Relaxed structures: MgAl5

Films of MgAl5 with (010) faces were cut to different thicknesses. Each has the bulk's composition, and bare surfaces. Indices refer to the conventional cell of the ordered crystal (C2/m). On the cubic axes of the simpler crystal in which Mg and Al aren't told apart, (010) is of the type {110}. The in-plane lattice was held at the bulk's, and all atoms relaxed.

MgAl5 (C2/m), relaxed in PBEsol:
{"group": "C2/m", "cell": {"a": 14.936, "b": 2.919, "c": 4.983, "beta": 109.45}, "sites": [["Al", "2c", 0, 0, 0.5], ["Al", "4i", 0.1681, 0.5, 0.5013], ["Al", "4i", 0.1697, 0, 0.0008], ["Mg", "2b", 0, 0.5, 0]]}

The (010) surface of MgAl5 (C2/m), 4.4 Å film, relaxed in PBEsol:
18
Lattice="14.0834 0.0131 0 -0.007 4.9815 0 0 0 15.9229" pbc="T T F"
Mg 0 0 6.352
Al 7.042 0.007 6.551
Al 4.647 1.528 6.573
Al 11.706 1.85 6.577
Al 2.37 3.145 6.577
Al 9.429 3.467 6.573
Al 2.357 0.704 7.961
Al 9.405 0.941 7.961
Al -0.003 2.491 7.961
Mg 7.038 2.497 7.961
Al 4.671 4.053 7.961
Al 11.719 4.29 7.961
Al 11.706 1.85 9.345
Al 2.37 3.145 9.345
Al 7.042 0.007 9.371
Al 4.647 1.528 9.35
Al 9.429 3.467 9.35
Mg 0 0 9.57

The (010) surface of MgAl5 (C2/m), 5.8 Å film, relaxed in PBEsol:
24
Lattice="14.0834 0.0131 0 -0.007 4.9815 0 0 0 17.3843" pbc="T T F"
Mg 0 0 6.301
Al 7.042 0.007 6.6
Al 4.645 1.66 6.603
Al 11.711 1.71 6.6
Al 2.365 3.284 6.6
Al 9.432 3.334 6.603
Al 2.366 0.827 7.925
Al -0.003 2.491 7.916
Mg 7.038 2.497 7.925
Al 11.711 4.168 7.925
Al 9.38 0.845 7.952
Al 4.696 4.149 7.952
Al 11.741 1.665 9.432
Al 2.335 3.329 9.432
Mg 0 0 9.46
Al 7.042 0.007 9.468
Al 4.672 1.67 9.459
Al 9.404 3.324 9.459
Al 2.393 0.837 10.781
Al 9.411 0.8 10.785
Al -0.003 2.491 10.784
Al 4.666 4.195 10.785
Al 11.683 4.158 10.781
Mg 7.038 2.497 11.084

The (010) surface of MgAl5 (C2/m), 7.3 Å film, relaxed in PBEsol:
30
Lattice="14.0834 0.0131 0 -0.007 4.9815 0 0 0 18.8457" pbc="T T F"
Mg 0 0 6.345
Al 7.042 0.007 6.605
Al 4.607 1.658 6.64
Al 9.47 3.336 6.64
Al 11.71 1.656 6.656
Al 2.366 3.338 6.656
Mg 7.038 2.497 7.882
Al 2.351 0.842 7.973
Al 9.39 0.835 7.987
Al -0.003 2.491 7.961
Al 4.687 4.16 7.987
Al 11.726 4.152 7.973
Mg 0 0 9.423
Al 7.042 0.007 9.423
Al 4.68 1.647 9.423
Al 11.715 1.677 9.423
Al 2.362 3.317 9.423
Al 9.396 3.348 9.423
Al 2.351 0.842 10.873
Al 9.39 0.835 10.858
Al -0.003 2.491 10.885
Al 4.687 4.16 10.858
Al 11.726 4.152 10.873
Mg 7.038 2.497 10.964
Al 7.042 0.007 12.24
Al 4.607 1.658 12.206
Al 11.71 1.656 12.19
Al 2.366 3.338 12.19
Al 9.47 3.336 12.206
Mg 0 0 12.501

The (010) surface of MgAl5 (C2/m), 8.8 Å film, relaxed in PBEsol:
36
Lattice="14.0834 0.0131 0 -0.007 4.9815 0 0 0 20.3072" pbc="T T F"
Mg 0 0 6.438
Al 7.042 0.007 6.673
Al 4.599 1.62 6.746
Al 9.478 3.375 6.746
Al 11.728 1.716 6.794
Al 2.348 3.279 6.794
Mg 7.038 2.497 7.894
Al 2.358 0.82 8.037
Al 9.381 0.867 8.001
Al -0.003 2.491 8.019
Al 4.695 4.128 8.001
Al 11.718 4.175 8.037
Mg 0 0 9.442
Al 7.042 0.007 9.451
Al 4.679 1.636 9.478
Al 11.719 1.686 9.524
Al 2.358 3.308 9.524
Al 9.398 3.359 9.478
Al 9.403 0.824 10.783
Al 2.359 0.862 10.829
Al 11.717 4.133 10.829
Al 4.673 4.171 10.783
Al -0.003 2.491 10.856
Mg 7.038 2.497 10.866
Al 7.042 0.007 12.288
Al 11.74 1.644 12.307
Al 4.68 1.678 12.27
Al 9.396 3.317 12.27
Al 2.336 3.351 12.307
Mg 0 0 12.413
Al 9.393 0.795 13.513
Al 4.683 4.2 13.513
Al 2.439 0.878 13.561
Al -0.003 2.491 13.634
Al 11.637 4.117 13.561
Mg 7.038 2.497 13.869
